AgNi2F7 (C2/c)

The starting structure is that of LiMn2F7 (C2/c), with Mn replaced by Ni, and Li replaced by Ag.

Method
VASP relaxed the atoms and the lattice in PBE+U, with PBE PAW potentials (F, Ni_pv, Ag), a 520 eV cutoff, Gaussian smearing of 0.05 eV, U = 6.2 eV on Ni d and 5×5×4 k-points along the computed cell's own vectors. r2SCAN was run once at that geometry, with no U, from the same starting spins. The spins are collinear and spin–orbit coupling is left out, so no moment has an orbital part. An atom's moment is the part within a sphere round it, so the atoms' moments needn't add up to the cell's. In a test, such moments on V to Ni lay typically 0.2 to 0.4 μB from measured ordered moments. In a test, a search of spin orders like the one below ended with antiparallel spins for three in four known antiferromagnets, and with parallel ones for seven in eight ferromagnets.

Computing times, on virtual CPUs of a shared Intel Xeon server
Method | k-points | Work | Runs | Total CPU time
PBE+U (VASP) | 5×5×4 | 1 cell of 20 atoms, relaxed | 22 | 53 h
r2SCAN (VASP) | 5×5×4 | 1 cell of 20 atoms, fixed geometry | 1 | 5.6 h
A total includes any relaxation, mostly from another method's geometry, and further runs for band edges, spin states, other properties or references, whose cells and meshes can differ.

In a metal, r2SCAN tends to overstate moments. The PBE+U formation energy is against the pure elements, each relaxed by the same method but with no U on Ni. It includes the fitted corrections of Wang et al. (2021) that the Materials Project uses: −0.462 eV for each F and −2.541 eV for each Ni. In a test on known compounds, such values lay typically 0.05 eV per atom from measured enthalpies, and over 0.18 in one case of ten. It doesn't show whether the crystal is stable against other compounds.

Results
Property | Method and value
Net spin moment of the 20-atom cell | PBE+U gives 4.00 μB, r2SCAN gives 4.96 μB
Formation energy | PBE+U gives −1.847 eV/atom
Volume | PBE+U gives 12.59 Å³ per atom

In PBE+U the state given has antiparallel spins that don't cancel, and no gap or one of under 0.1 eV. Its spins started with sizes of 1 μB on Ni. The crystal was first relaxed from a start with parallel spins, and two other patterns of signs were then tried at that geometry. The first state is the one given. The nearest other had antiparallel spins that cancel, and lay 69 meV per atom of Ni above it. An order that wasn't tried may lie lower. The relaxation kept the symmetry of the atoms and their starting spins. Any distortions of under 0.02 Å were then averaged out. r2SCAN reached another spin state than PBE+U did.

Structure
The crystal is monoclinic (C2/c). Its 20-atom cell in POSCAR format:
AgNi2F7
1.0
9.0063 -2.4893 0.2653
9.0063 2.4893 0.2653
0.1435 0 5.6211
F Ni Ag
14 4 2
Direct
0.3619 0.4863 0.0928
0.4863 0.3619 0.5928
0.8027 0.9176 0.0151
0.9176 0.8027 0.5151
0.4022 0.1905 0.3256
0.1905 0.4022 0.8256
0.8095 0.5978 0.1744
0.5978 0.8095 0.6744
0.0824 0.1973 0.4849
0.1973 0.0824 0.9849
0.5137 0.6381 0.4072
0.6381 0.5137 0.9072
0.0949 0.9051 0.75
0.9051 0.0949 0.25
0.1584 0.6493 0.801
0.6493 0.1584 0.301
0.3507 0.8416 0.699
0.8416 0.3507 0.199
0.5 0 0
0 0.5 0.5

Spin moments in μB, in the same order of atoms:
PBE+U: −0.05 −0.05 −0.11 −0.11 −0.18 −0.18 −0.18 −0.18 −0.11 −0.11 −0.05 −0.05 −0.05 −0.05 1.72 1.72 1.72 1.72 −0.68 −0.68
r2SCAN: 0.05 0.05 −0.04 −0.04 −0.13 −0.13 −0.13 −0.13 −0.04 −0.04 0.05 0.05 0.09 0.09 1.62 1.62 1.62 1.62 −0.64 −0.64